Relaxed structures: Nb6AlGa

In Nb6AlGa, one Ga atom in 4 was replaced by Zn or Pb. All runs used one cell of 32 atoms, in which the atoms and the lattice relaxed.

Zn substituting for Ga in Nb6AlGa (Pm-3), 1 in 4, relaxed in r2SCAN (VASP):
{"group": "Im-3", "cell": {"a": 10.33}, "sites": [["Al", "8c", 0.25, 0.25, 0.25], ["Ga", "6b", 0, 0, 0.5], ["Nb", "24g", 0, 0.2502, 0.3732], ["Nb", "24g", 0, 0.2508, 0.1256], ["Zn", "2a", 0, 0, 0]]}

Zn substituting for Ga in Nb6AlGa (Pm-3), 1 in 4, relaxed in PBEsol (VASP):
{"group": "Im-3", "cell": {"a": 10.251}, "sites": [["Al", "8c", 0.25, 0.25, 0.25], ["Ga", "6b", 0, 0, 0.5], ["Nb", "24g", 0, 0.2501, 0.3733], ["Nb", "24g", 0, 0.2507, 0.1256], ["Zn", "2a", 0, 0, 0]]}

Pb substituting for Ga in Nb6AlGa (Pm-3), 1 in 4, relaxed in r2SCAN (VASP):
{"group": "Im-3", "cell": {"a": 10.385}, "sites": [["Al", "8c", 0.25, 0.25, 0.25], ["Ga", "6b", 0, 0, 0.5], ["Nb", "24g", 0, 0.249, 0.3738], ["Nb", "24g", 0, 0.2575, 0.1282], ["Pb", "2a", 0, 0, 0]]}

Pb substituting for Ga in Nb6AlGa (Pm-3), 1 in 4, relaxed in PBEsol (VASP):
{"group": "Im-3", "cell": {"a": 10.304}, "sites": [["Al", "8c", 0.25, 0.25, 0.25], ["Ga", "6b", 0, 0, 0.5], ["Nb", "24g", 0, 0.2492, 0.3738], ["Nb", "24g", 0, 0.2574, 0.128], ["Pb", "2a", 0, 0, 0]]}
